Relaxed structures: MgTa3Fe8

In MgTa3Fe8, every Ta atom was replaced by Ti or V. Each began in the structure of MgTa3Fe8, and the atoms and the lattice relaxed within its symmetry.

MgTa3Fe8 (R3m), spin-polarized, relaxed in PBEsol (VASP):
{"group": "R3m", "cell": {"a": 4.749, "c": 23.249}, "sites": [["Fe", "3a", 0, 0, 0.3132], ["Fe", "3a", 0, 0, 0.8132], ["Fe", "9b", 0.0008, 0.5004, 0.0639], ["Fe", "9b", 0.1671, 0.3342, 0.8958], ["Mg", "3a", 0, 0, 0.9999], ["Ta", "3a", 0, 0, 0.1241], ["Ta", "3a", 0, 0, 0.5016], ["Ta", "3a", 0, 0, 0.6272]]}

MgTi3Fe8 (R3m), spin-polarized, relaxed in PBEsol (VASP) (doubtful):
{"group": "R3m", "cell": {"a": 4.71, "c": 23.072}, "sites": [["Fe", "3a", 0, 0, 0.1868], ["Fe", "3a", 0, 0, 0.6869], ["Fe", "9b", 0.0002, 0.5001, 0.4376], ["Fe", "9b", 0.1672, 0.3343, 0.2693], ["Mg", "3a", 0, 0, 0.9996], ["Ti", "3a", 0, 0, 0.3735], ["Ti", "3a", 0, 0, 0.4989], ["Ti", "3a", 0, 0, 0.8753]]}

MgV3Fe8 (R3m), spin-polarized, relaxed in PBEsol (VASP) (doubtful):
{"group": "R3m", "cell": {"a": 4.628, "c": 22.67}, "sites": [["Fe", "3a", 0, 0, 0.313], ["Fe", "3a", 0, 0, 0.8133], ["Fe", "9b", 0.0025, 0.5013, 0.0648], ["Fe", "9b", 0.1676, 0.3352, 0.8946], ["Mg", "3a", 0, 0, 0.0002], ["V", "3a", 0, 0, 0.1257], ["V", "3a", 0, 0, 0.5026], ["V", "3a", 0, 0, 0.6251]]}

MgV3Fe8 (R3m), held on the lattice of MgTa3Fe8, spin-polarized, relaxed in r2SCAN (VASP) (doubtful):
{"group": "R3m", "cell": {"a": 4.838, "c": 23.746}, "sites": [["Fe", "3a", 0, 0, 0.3135], ["Fe", "3a", 0, 0, 0.8134], ["Fe", "9b", 0.0033, 0.5016, 0.0644], ["Fe", "9b", 0.1671, 0.3341, 0.8951], ["Mg", "3a", 0, 0, 0.0004], ["V", "3a", 0, 0, 0.1258], ["V", "3a", 0, 0, 0.5014], ["V", "3a", 0, 0, 0.6253]]}

MgV3Fe8 (R3m), held on the lattice of MgTa3Fe8, spin-polarized, relaxed in PBEsol (VASP) (doubtful):
{"group": "R3m", "cell": {"a": 4.749, "c": 23.25}, "sites": [["Fe", "3a", 0, 0, 0.3127], ["Fe", "3a", 0, 0, 0.8134], ["Fe", "9b", 0.002, 0.501, 0.0649], ["Fe", "9b", 0.1674, 0.3348, 0.8945], ["Mg", "3a", 0, 0, 0.0003], ["V", "3a", 0, 0, 0.126], ["V", "3a", 0, 0, 0.5026], ["V", "3a", 0, 0, 0.6251]]}
